Relaxed structures: GeZnSSe

In GeZnSSe, every Ge atom was replaced by Cd or Pb. Each began in the structure of GeZnSSe, and the atoms and the lattice relaxed within its symmetry.

GeZnSSe (P-6m2), unstable to distortion according to a learned potential, relaxed in rev-vdW-DF2 (Quantum ESPRESSO) (doubtful):
{"group": "P-6m2", "cell": {"a": 3.887, "c": 16.234}, "sites": [["Ge", "2g", 0, 0, 0.1042], ["S", "2i", "2/3", "1/3", 0.1769], ["Se", "2h", "1/3", "2/3", 0.3643], ["Zn", "2i", "2/3", "1/3", 0.4014]]}

CdZnSSe (P-6m2), unstable to distortion according to a learned potential, relaxed in rev-vdW-DF2 (Quantum ESPRESSO):
{"group": "P-6m2", "cell": {"a": 4.133, "c": 14.169}, "sites": [["Cd", "2g", 0, 0, 0.1708], ["S", "2i", "2/3", "1/3", 0.128], ["Se", "2h", "1/3", "2/3", 0.3645], ["Zn", "2i", "2/3", "1/3", 0.3175]]}

PbZnSSe (P-6m2), unstable to distortion according to a learned potential, relaxed in rev-vdW-DF2 (Quantum ESPRESSO) (doubtful):
{"group": "P-6m2", "cell": {"a": 4.021, "c": 16.69}, "sites": [["Pb", "2g", 0, 0, 0.1157], ["S", "2i", "2/3", "1/3", 0.2007], ["Se", "2h", "1/3", "2/3", 0.3904], ["Zn", "2i", "2/3", "1/3", 0.3555]]}

CdZnSSe (P-6m2), held on the lattice of GeZnSSe, relaxed in rev-vdW-DF2 (Quantum ESPRESSO) (doubtful):
{"group": "P-6m2", "cell": {"a": 3.887, "c": 16.25}, "sites": [["Cd", "2g", 0, 0, 0.0978], ["S", "2i", "2/3", "1/3", 0.1499], ["Se", "2h", "1/3", "2/3", 0.3531], ["Zn", "2i", "2/3", "1/3", 0.3891]]}
